Relaxed structures: Mg4AlSn

In Mg4AlSn, one Al atom in 4 was replaced by Zn or Hg. All runs used one cell of 24 atoms, in which the atoms and the lattice relaxed.

Mg4AlSn (P4/mmm), relaxed in OFR2 (VASP):
{"group": "P4/mmm", "cell": {"a": 4.683, "c": 6.699}, "sites": [["Al", "1a", 0, 0, 0], ["Mg", "4i", 0, 0.5, 0.2428], ["Sn", "1d", 0.5, 0.5, 0.5]]}

Mg4AlSn (P4/mmm), relaxed in LAK (VASP):
{"group": "P4/mmm", "cell": {"a": 4.738, "c": 6.773}, "sites": [["Al", "1a", 0, 0, 0], ["Mg", "4i", 0, 0.5, 0.238], ["Sn", "1d", 0.5, 0.5, 0.5]]}

Zn substituting for Al in Mg4AlSn (P4/mmm), 1 in 4, relaxed in r2SCAN (VASP):
{"group": "I4/mmm", "cell": {"a": 9.361, "c": 13.508}, "sites": [["Al", "2b", 0, 0, 0.5], ["Al", "4c", 0, 0.5, 0], ["Mg", "16n", 0, 0.2467, 0.12], ["Mg", "16n", 0, 0.2507, 0.3784], ["Sn", "8f", 0.25, 0.25, 0.25], ["Zn", "2a", 0, 0, 0]]}

Zn substituting for Al in Mg4AlSn (P4/mmm), 1 in 4, relaxed in PBEsol (VASP):
{"group": "I4/mmm", "cell": {"a": 9.348, "c": 13.476}, "sites": [["Al", "2b", 0, 0, 0.5], ["Al", "4c", 0, 0.5, 0], ["Mg", "16n", 0, 0.2458, 0.1195], ["Mg", "16n", 0, 0.2509, 0.3784], ["Sn", "8f", 0.25, 0.25, 0.25], ["Zn", "2a", 0, 0, 0]]}

Zn substituting for Al in Mg4AlSn (P4/mmm), 1 in 4, relaxed in LAK (VASP):
{"group": "I4/mmm", "cell": {"a": 9.433, "c": 13.586}, "sites": [["Al", "2b", 0, 0, 0.5], ["Al", "4c", 0, 0.5, 0], ["Mg", "16n", 0, 0.2499, 0.1188], ["Mg", "16n", 0, 0.2503, 0.3809], ["Sn", "8f", 0.25, 0.25, 0.25], ["Zn", "2a", 0, 0, 0]]}

Hg substituting for Al in Mg4AlSn (P4/mmm), 1 in 4, relaxed in r2SCAN (VASP):
{"group": "I4/mmm", "cell": {"a": 9.388, "c": 13.549}, "sites": [["Al", "2b", 0, 0, 0.5], ["Al", "4c", 0, 0.5, 0], ["Hg", "2a", 0, 0, 0], ["Mg", "16n", 0, 0.2499, 0.3789], ["Mg", "16n", 0, 0.2508, 0.1219], ["Sn", "8f", 0.25, 0.25, 0.25]]}

Hg substituting for Al in Mg4AlSn (P4/mmm), 1 in 4, relaxed in PBEsol (VASP):
{"group": "I4/mmm", "cell": {"a": 9.373, "c": 13.526}, "sites": [["Al", "2b", 0, 0, 0.5], ["Al", "4c", 0, 0.5, 0], ["Hg", "2a", 0, 0, 0], ["Mg", "16n", 0, 0.2501, 0.1216], ["Mg", "16n", 0, 0.2501, 0.3788], ["Sn", "8f", 0.25, 0.25, 0.25]]}

Hg substituting for Al in Mg4AlSn (P4/mmm), 1 in 4, relaxed in OFR2 (VASP):
{"group": "I4/mmm", "cell": {"a": 9.325, "c": 13.477}, "sites": [["Al", "2b", 0, 0, 0.5], ["Al", "4c", 0, 0.5, 0], ["Hg", "2a", 0, 0, 0], ["Mg", "16n", 0, 0.2497, 0.1218], ["Mg", "16n", 0, 0.2501, 0.3784], ["Sn", "8f", 0.25, 0.25, 0.25]]}

Hg substituting for Al in Mg4AlSn (P4/mmm), 1 in 4, relaxed in LAK (VASP):
{"group": "I4/mmm", "cell": {"a": 9.474, "c": 13.608}, "sites": [["Al", "2b", 0, 0, 0.5], ["Al", "4c", 0, 0.5, 0], ["Hg", "2a", 0, 0, 0], ["Mg", "16n", 0, 0.2493, 0.3814], ["Mg", "16n", 0, 0.2555, 0.1211], ["Sn", "8f", 0.25, 0.25, 0.25]]}
